Relaxed structures: CdInGaO4

Biaxial strain was applied to CdInGaO4 in the (100) plane. Positive strain is tensile. Indices refer to the conventional cell of the ordered crystal (Imma). On the cubic axes of the simpler crystal in which Ga and In aren't told apart, (100) is of the type {110}. The atoms and the rest of the lattice relaxed, so that the only stress is the imposed one.

CdInGaO4 (Imma), -0.75% biaxial strain in the (100) plane, relaxed in PBE (VASP):
{"group": "Imma", "cell": {"a": 6.328, "b": 6.45, "c": 8.983}, "sites": [["Cd", "4e", 0, 0.25, 0.3745], ["Ga", "4d", 0.25, 0.25, 0.75], ["In", "4a", 0, 0, 0], ["O", "8h", 0, 0.0408, 0.7564], ["O", "8i", 0.2295, 0.25, 0.9736]]}

CdInGaO4 (Imma), -1.5% biaxial strain in the (100) plane, relaxed in PBE (VASP):
{"group": "Imma", "cell": {"a": 6.377, "b": 6.401, "c": 8.915}, "sites": [["Cd", "4e", 0, 0.25, 0.3764], ["Ga", "4d", 0.25, 0.25, 0.75], ["In", "4a", 0, 0, 0], ["O", "8h", 0, 0.0408, 0.7556], ["O", "8i", 0.229, 0.25, 0.9738]]}

CdInGaO4 (Imma), -2.25% biaxial strain in the (100) plane, relaxed in PBE (VASP):
{"group": "Imma", "cell": {"a": 6.352, "b": 6.429, "c": 8.847}, "sites": [["Cd", "4e", 0, 0.25, 0.1285], ["Ga", "4b", 0, 0, 0.5], ["In", "4d", 0.25, 0.25, 0.75], ["O", "8h", 0, 0.0216, 0.7241], ["O", "8i", 0.2092, 0.25, 0.5047]]}

CdInGaO4 (Imma), -2.25% biaxial strain in the (100) plane, other dimensions held, relaxed in PBE (VASP):
{"group": "Imma", "cell": {"a": 6.283, "b": 6.352, "c": 8.847}, "sites": [["Cd", "4e", 0, 0.25, 0.3742], ["Ga", "4d", 0.25, 0.25, 0.75], ["In", "4a", 0, 0, 0], ["O", "8h", 0, 0.0409, 0.7554], ["O", "8i", 0.2304, 0.25, 0.9742]]}
